Orthorhombic Sn2Pb2GeSTe4 from first principles

Sn2Pb2GeSTe4 was derived from Sn2Ge3STe4 (Cm; itself made from GeTe by substitution) by replacing 66.7% of the Ge by Pb in an ordered pattern.

How was it computed?
r2SCAN: meta-GGA DFT (VASP), gave the structure
HSE06: hybrid DFT (VASP), at the r2SCAN geometry
PBEsol: plane-wave DFT (VASP), relaxed for itself

Computing times, on virtual CPUs of a shared Intel Xeon server
Method | k-points | One run
r2SCAN (VASP) | 5×5×8 | 3.4 min on 16 CPUs
PBEsol (VASP) | 5×5×8 | 3 min on 6 CPUs
HSE06 (VASP) | 3×3×4 | 24 min on 16 CPUs
One run is the wall time to compute the 10-atom cell from scratch, at fixed geometry with those k-points, plus any analysis of its bands, orbitals and charges, which differs between methods.

Spin-orbit coupling is left out of the properties listed below, though the crystal holds Pb and Te. The formation energy's elemental references include the S8 molecule. Optical values are for the mean permittivity over polarisations, from direct transitions, broadened by 0.1 eV or more, and lack excitons, local fields and phonons. They have a k-mesh of their own (8×8×12), which can leave them a few per cent off. For HSE06 they come from the transitions of r2SCAN, all moved by the difference between the direct gaps, which can jump by a few tenths of an eV where that gap changes its k-point or its bands. The onset of absorption is not the band gap. In tests on known crystals, it was typically 23% too low in PBEsol and 8% too low in r2SCAN, but 9% too high with the hybrid HSE06.

Where are the atoms?
data_Sn2Pb2GeSTe4
_symmetry_space_group_name_H-M 'Imm2'
_symmetry_Int_Tables_number 44
_cell_length_a 4.432
_cell_length_b 22.082
_cell_length_c 6.477
_cell_angle_alpha 90
_cell_angle_beta 90
_cell_angle_gamma 90
loop_
_atom_site_label
_atom_site_fract_x
_atom_site_fract_y
_atom_site_fract_z
S1 0.5 0 0.1047
Pb1 0 0.0935 0.0303
Ge1 0.5 0 0.4636
Sn1 0 0.3051 0.0102
Te1 0 0.0948 0.5353
Te2 0 0.302 0.5475

What does the calculation predict?
Property | r2SCAN | HSE06 | PBEsol
Band gap (eV) | 0.69 | 0.87 | 0.40
Formation energy (eV/atom) | −0.337 | n/a | −0.302
Volume per atom (Å³) | 31.69 | n/a | 30.22
Onset of strong absorption (10 per μm), in eV | 1.10 | 1.22 | 0.85
Reflectance at 589 nm (%) | 59.7 | 61.1 | 68.0

In r2SCAN the gap is indirect; the valence edge is mainly Te p.

What is known of its stability?
Its r2SCAN energy of mixing from Sn2Ge3STe4 and Sn2Pb3STe4 in the Cm structure is −9 meV/atom.